Relaxed structures: B3C6PN2

In B3C6PN2, one N atom in 8 (site 2 of 2) was replaced by O or S. All runs used one cell of 48 atoms, in which the atoms and the lattice relaxed.

O substituting for N (site 2 of 2) in B3C6PN2 (P1), 1 in 8, spin-polarized, relaxed in PBEsol:
48
Lattice="-0.0303 -5.3931 3.8211 -2.6231 5.3258 3.747 -7.8898 -0.0277 0.0247" pbc="T T T"
C -5.236 -0.009 0.475
C -2.64 0.002 0.53
C -7.911 -0.05 0.566
C -6.569 -0.171 1.343
C -1.334 -0.063 1.442
C -3.949 0.103 1.352
N -6.616 -1.409 2.332
N -1.27 -1.348 2.32
N -3.895 1.344 2.319
P -3.956 -1.372 2.376
P -6.601 1.31 2.355
O -1.402 1.021 2.52
B -5.3 -4.048 3.335
B -7.877 -1.359 3.292
B -2.691 1.26 3.344
B -5.273 3.978 3.284
B -2.806 -4.07 3.434
B -5.425 -1.391 3.413
B -2.472 -1.364 3.406
B -8.051 1.233 3.434
B -5.105 1.283 3.406
B -7.712 3.955 3.382
B -2.781 3.969 3.358
B -7.737 -4.065 3.457
C -7.858 -2.677 4.238
C -5.291 -2.715 4.319
C -2.687 -2.741 4.303
C -7.892 -0.052 4.337
C -5.293 -0.083 4.331
C -2.648 -0.051 4.306
C -7.919 2.586 4.3
C -5.238 2.632 4.252
C -2.642 2.646 4.263
C -1.319 -2.532 4.884
C -6.584 2.467 5.113
C -3.943 2.73 5.115
C -3.973 -2.71 5.219
C -6.595 -2.602 5.156
C -3.973 -0.221 5.153
C -6.597 -0.046 5.224
C -9.211 0.104 5.184
C -9.22 2.645 5.191
N -4.02 -1.467 6.141
N -6.547 -1.363 6.134
N -6.632 1.214 6.124
N -9.171 1.341 6.109
P -9.223 -1.389 6.155
P -3.955 1.264 6.154

S substituting for N (site 2 of 2) in B3C6PN2 (P1), 1 in 8, relaxed in PBEsol:
48
Lattice="-0.0164 -5.386 3.8335 -2.6504 5.3572 3.8041 -7.9597 -0.0142 0.0143" pbc="T T T"
C -7.954 -0.073 0.497
C -5.283 0.001 0.473
C -2.687 -0.015 0.481
C -6.636 -0.161 1.338
C -1.334 -0.117 1.33
C -3.988 0.1 1.347
N -6.68 -1.404 2.349
N -1.288 -1.337 2.327
N -3.975 1.379 2.345
P -3.988 -1.341 2.405
P -6.606 1.323 2.377
S -1.364 1.302 2.409
B -5.335 -4.037 3.346
B -7.955 -1.347 3.314
B -5.339 3.993 3.318
B -7.789 -4.061 3.442
B -2.825 -4.055 3.434
B -5.474 -1.368 3.437
B -2.499 -1.336 3.426
B -7.779 3.99 3.432
B -2.805 3.97 3.383
B -5.149 1.308 3.456
B -2.85 1.339 3.453
B -7.957 1.314 3.573
C -7.915 -2.673 4.253
C -5.334 -2.693 4.337
C -2.703 -2.704 4.311
C -2.658 -0.015 4.335
C -5.289 2.666 4.311
C -2.7 2.692 4.346
C -5.337 -0.06 4.371
C -7.947 -0.029 4.377
C -7.945 2.658 4.391
C -1.314 -2.661 5.003
C -4.014 -2.68 5.245
C -6.643 -2.591 5.182
C -4.003 -0.189 5.192
C -9.286 0.122 5.206
C -6.62 2.532 5.197
C -3.99 2.77 5.191
C -6.643 -0.022 5.273
C -9.297 2.683 5.251
N -4.052 -1.446 6.183
P -9.289 -1.345 6.205
N -6.599 -1.342 6.179
N -6.685 1.257 6.189
P -3.988 1.297 6.212
N -9.243 1.371 6.165
